Computed properties of La4Cd3Ga (R-3m)

La4Cd3Ga was modelled from La4Zn3Ga (R-3m) by replacing Zn by Cd.

The DFT code relaxed the cell in r2SCAN, with the DFT code's soft PAW datasets, plane waves to 500 eV, Gaussian smearing of 0.1 eV. A copy was also relaxed with the hybrid HSE06, PBEsol and the hybrid HSEsol+SOC.

Computing times, on virtual CPUs of a shared AMD EPYC server
Method | k-points | One run
r2SCAN | 8×8×8 | 1.9 min on 1 CPU
PBEsol | 8×8×8 | 67 s on 1 CPU
r2SCAN+SOC | 8×8×8 | 76 s on 4 CPUs
HSEsol+SOC | 7×7×7 | 4.1 min on 16 CPUs
HSE06 | 7×7×7 | 60 s on 12 CPUs
One run is the wall time to compute the 8-atom cell from scratch, at fixed geometry with those k-points, plus any analysis of its bands, orbitals and charges, which differs between methods.

HSE06 tends to make a metal's bands too wide and its moments too large, so a GGA is often nearer to measurement. HSEsol+SOC tends to make a metal's bands too wide and its moments too large, so a GGA is often nearer to measurement. HSEsol is HSE06's screened hybrid on PBEsol in place of PBE. The density of states is a broadened average over interpolated bands, and can be 20% or more from the value at the Fermi level itself.

The crystal is trigonal, R-3m (No. 166, hexagonal axes), with a = 5.499 Å, c = 27.005 Å. Its sites are Cd 3a (0, 0, 0), 6c (0, 0, 0.2557); Ga 3b (0, 0, 1/2); La 6c (0, 0, 0.1300), 6c (0, 0, 0.3802).

Formation energy (eV/atom): r2SCAN gives −0.432, HSE06 gives −0.441, PBEsol gives −0.367
Volume per atom (Å³): r2SCAN gives 29.47, HSE06 gives 29.81, PBEsol gives 27.96, HSEsol+SOC gives 28.63
Bulk modulus (GPa): PBEsol gives 52
Density of states at E_F (states/eV per atom): r2SCAN gives 1.23, HSE06 gives 1.03, PBEsol gives 1.24, HSEsol+SOC gives 1.01
Shear modulus (GPa): PBEsol gives 18
Debye temperature from elasticity (K): PBEsol gives 177
Highest phonon at Γ (cm⁻¹): r2SCAN gives 118, HSE06 gives 119, PBEsol gives 121

It has no band gap in r2SCAN, and the states at the Fermi level are mainly La d. It has none in HSEsol+SOC or HSE06 either.

At 0 K, r2SCAN finds no imaginary vibration at the zone centre, though the machine-learned potential PET-OMAD-S finds almost no stiffness against one strain.